Relaxed structures: Li3Tl2Br5

Biaxial strain was applied to Li3Tl2Br5 in the (001) plane. Positive strain is tensile. Indices refer to the conventional cell of the ordered crystal (C2/m). The atoms and the rest of the lattice relaxed, so that the only stress is the imposed one.

Li3Tl2Br5 (C2/m), relaxed in optB88-vdW (CP2K):
{"group": "C2/m", "cell": {"a": 14.663, "b": 4.222, "c": 10.058, "beta": 117.43}, "sites": [["Br", "2d", 0, 0.5, 0.5], ["Br", "4i", 0.1022, 0.5, 0.9349], ["Br", "4i", 0.1521, 0, 0.3029], ["Li", "2a", 0, 0, 0], ["Li", "4i", 0.0633, 0.5, 0.3083], ["Tl", "4i", 0.1814, 0, 0.7413]]}

Li3Tl2Br5 (C2/m), -0.5% biaxial strain in the (001) plane, relaxed in r2SCAN (our DFT code):
{"group": "C2/m", "cell": {"a": 14.553, "b": 4.197, "c": 10.192, "beta": 117.28}, "sites": [["Br", "2d", 0, 0.5, 0.5], ["Br", "4i", 0.1028, 0.5, 0.9333], ["Br", "4i", 0.1508, 0, 0.2966], ["Li", "2a", 0, 0, 0], ["Li", "4i", 0.0621, 0.5, 0.3081], ["Tl", "4i", 0.1818, 0, 0.7446]]}

Li3Tl2Br5 (C2/m), -0.5% biaxial strain in the (001) plane, relaxed in PBEsol (our DFT code):
{"group": "C2/m", "cell": {"a": 14.29, "b": 4.148, "c": 10.115, "beta": 117.92}, "sites": [["Br", "2d", 0, 0.5, 0.5], ["Br", "4i", 0.1018, 0.5, 0.9328], ["Br", "4i", 0.1557, 0, 0.2951], ["Li", "2a", 0, 0, 0], ["Li", "4i", 0.0669, 0.5, 0.3122], ["Tl", "4i", 0.1793, 0, 0.7482]]}

Li3Tl2Br5 (C2/m), -0.5% biaxial strain in the (001) plane, relaxed in optB88-vdW (CP2K):
{"group": "C2/m", "cell": {"a": 14.595, "b": 4.2, "c": 10.095, "beta": 117.32}, "sites": [["Br", "2d", 0, 0.5, 0.5], ["Br", "4i", 0.1022, 0.5, 0.9349], ["Br", "4i", 0.1524, 0, 0.3028], ["Li", "2a", 0, 0, 0], ["Li", "4i", 0.0628, 0.5, 0.3083], ["Tl", "4i", 0.1815, 0, 0.7419]]}

Li3Tl2Br5 (C2/m), +0.5% biaxial strain in the (001) plane, relaxed in r2SCAN (our DFT code):
{"group": "C2/m", "cell": {"a": 14.699, "b": 4.24, "c": 10.126, "beta": 117.55}, "sites": [["Br", "2d", 0, 0.5, 0.5], ["Br", "4i", 0.1026, 0.5, 0.9331], ["Br", "4i", 0.1502, 0, 0.2968], ["Li", "2a", 0, 0, 0], ["Li", "4i", 0.063, 0.5, 0.3083], ["Tl", "4i", 0.1818, 0, 0.744]]}

Li3Tl2Br5 (C2/m), +0.5% biaxial strain in the (001) plane, relaxed in PBEsol (our DFT code):
{"group": "C2/m", "cell": {"a": 14.433, "b": 4.189, "c": 10.046, "beta": 118.21}, "sites": [["Br", "2d", 0, 0.5, 0.5], ["Br", "4i", 0.1016, 0.5, 0.9324], ["Br", "4i", 0.1554, 0, 0.2955], ["Li", "2a", 0, 0, 0], ["Li", "4i", 0.0682, 0.5, 0.3127], ["Tl", "4i", 0.1792, 0, 0.7478]]}

Li3Tl2Br5 (C2/m), +0.5% biaxial strain in the (001) plane, relaxed in optB88-vdW (CP2K):
{"group": "C2/m", "cell": {"a": 14.742, "b": 4.242, "c": 10.022, "beta": 117.58}, "sites": [["Br", "2d", 0, 0.5, 0.5], ["Br", "4i", 0.102, 0.5, 0.9349], ["Br", "4i", 0.1519, 0, 0.303], ["Li", "2a", 0, 0, 0], ["Li", "4i", 0.0639, 0.5, 0.3084], ["Tl", "4i", 0.1813, 0, 0.741]]}

Li3Tl2Br5 (C2/m), +1% biaxial strain in the (001) plane, relaxed in r2SCAN (our DFT code):
{"group": "C2/m", "cell": {"a": 14.773, "b": 4.261, "c": 10.096, "beta": 117.7}, "sites": [["Br", "2d", 0, 0.5, 0.5], ["Br", "4i", 0.1026, 0.5, 0.9331], ["Br", "4i", 0.1498, 0, 0.297], ["Li", "2a", 0, 0, 0], ["Li", "4i", 0.0633, 0.5, 0.3083], ["Tl", "4i", 0.1817, 0, 0.7436]]}

Li3Tl2Br5 (C2/m), +1% biaxial strain in the (001) plane, relaxed in PBEsol (our DFT code):
{"group": "C2/m", "cell": {"a": 14.505, "b": 4.21, "c": 10.008, "beta": 118.35}, "sites": [["Br", "2d", 0, 0.5, 0.5], ["Br", "4i", 0.1015, 0.5, 0.9322], ["Br", "4i", 0.1553, 0, 0.2959], ["Li", "2a", 0, 0, 0], ["Li", "4i", 0.0689, 0.5, 0.313], ["Tl", "4i", 0.1791, 0, 0.7474]]}

Li3Tl2Br5 (C2/m), +1% biaxial strain in the (001) plane, relaxed in optB88-vdW (CP2K):
{"group": "C2/m", "cell": {"a": 14.816, "b": 4.263, "c": 9.995, "beta": 117.77}, "sites": [["Br", "2d", 0, 0.5, 0.5], ["Br", "4i", 0.1018, 0.5, 0.9348], ["Br", "4i", 0.1517, 0, 0.303], ["Li", "2a", 0, 0, 0], ["Li", "4i", 0.0647, 0.5, 0.3089], ["Tl", "4i", 0.181, 0, 0.7412]]}

Li3Tl2Br5 (C2/m), +1% biaxial strain in the (001) plane, other dimensions held, relaxed in r2SCAN (our DFT code):
{"group": "C2/m", "cell": {"a": 14.772, "b": 4.261, "c": 10.18, "beta": 117.66}, "sites": [["Br", "2d", 0, 0.5, 0.5], ["Br", "4i", 0.1025, 0.5, 0.9324], ["Br", "4i", 0.1494, 0, 0.2951], ["Li", "2a", 0, 0, 0], ["Li", "4i", 0.063, 0.5, 0.3085], ["Tl", "4i", 0.1819, 0, 0.745]]}

Li3Tl2Br5 (C2/m), +1% biaxial strain in the (001) plane, other dimensions held, relaxed in PBEsol (our DFT code):
{"group": "C2/m", "cell": {"a": 14.505, "b": 4.21, "c": 10.1, "beta": 118.27}, "sites": [["Br", "2d", 0, 0.5, 0.5], ["Br", "4i", 0.1015, 0.5, 0.9316], ["Br", "4i", 0.1545, 0, 0.2936], ["Li", "2a", 0, 0, 0], ["Li", "4i", 0.0682, 0.5, 0.3128], ["Tl", "4i", 0.1795, 0, 0.7487]]}

Li3Tl2Br5 (C2/m), +1% biaxial strain in the (001) plane, other dimensions held, relaxed in optB88-vdW (CP2K):
{"group": "C2/m", "cell": {"a": 14.815, "b": 4.263, "c": 10.079, "beta": 117.67}, "sites": [["Br", "2d", 0, 0.5, 0.5], ["Br", "4i", 0.1017, 0.5, 0.9341], ["Br", "4i", 0.1512, 0, 0.3012], ["Li", "2a", 0, 0, 0], ["Li", "4i", 0.0641, 0.5, 0.309], ["Tl", "4i", 0.1814, 0, 0.7423]]}
